Crystal record: Cs2PbH4 (I4/mmm)

This crystal was built from Cs2CaH4 (I4/mmm) by replacing Ca by Sr, then replacing Sr by Pb.

Our DFT code relaxed the cell in HSE06, with our DFT code's soft PAW datasets, plane waves to 420 eV, Gaussian smearing of 0.02 eV. A copy was also relaxed with r2SCAN (our DFT code) and PBEsol+SOC (our DFT code).

Computing times, on virtual CPUs of a shared AMD EPYC server
Method | k-points | One run
HSE06 (our DFT code) | 6×6×6 | 40 s on 2 CPUs
r2SCAN (our DFT code) | 6×6×6 | 22 s on 1 CPU
PBEsol+SOC (our DFT code) | 6×6×6 | 1.7 min on 1 CPU
revTPSS (VASP) | 6×6×6 | not given
sX-LDA (VASP) | 4×4×4 | not given
RPA@r2SCAN (VASP) | n/a | not given
One run is the wall time to compute the 7-atom cell from scratch, at fixed geometry with those k-points, plus any analysis of its bands, orbitals and charges, which differs between methods. Semilocal runs correct the energies, forces and stresses of sX-LDA (VASP) for a coarse k-mesh, and a single run's time leaves them out. The RPA's time for a cell covers about twenty starts of its program, on the primitive cell and several k-meshes, which count as one run.

A machine-learned potential finds that this structure, once disturbed, distorts and gains at least 57 meV per atom.

The crystal is tetragonal (I4/mmm). Its primitive cell in extended XYZ format, in Å:
7
Lattice="0 -4.6731 0 -4.6731 0 0 2.3366 -2.3366 -7.8769" pbc="T T T"
H 0 -2.337 0
H -2.337 0 0
H -2.337 -2.337 -5.513
H 0 -4.673 -2.364
Pb 0 0 0
Cs -2.337 -2.337 -2.283
Cs 0 -4.673 -5.594

Property | Method and value
Band gap (eV) | HSE06 gives 0.60, r2SCAN gives 0.30, PBEsol+SOC gives 0.13
Formation energy (eV/atom) | HSE06 gives 0.024, r2SCAN gives −0.055, PBEsol+SOC gives −0.011
Volume per atom (Å³) | HSE06 gives 24.57, r2SCAN gives 24.28, PBEsol+SOC gives 22.65
Bulk modulus (GPa) | PBEsol+SOC gives 18
Harmonic-mean hole mass (m_e) | r2SCAN gives 0.04
Shear modulus (GPa) | PBEsol+SOC gives 10

vdW-DF2 typically makes a semiconductor's gap 1.0 eV too narrow. VdW-DF2 in the program VASP disagrees on the band gap, giving 0.91 eV.

At 0 K, HSE06 finds it unstable, with imaginary vibration at the zone centre (down to 1149i cm⁻¹). In HSE06 it is unstable against its elements. The RPA's numerical error is about 5 meV per atom in a crystal with a clear gap and 15 in one without, or at times three times that, so it doesn't resolve smaller differences. In RPA@r2SCAN (VASP), at the HSE06 geometry, this crystal's formation energy from the elements is −0.001 eV/atom.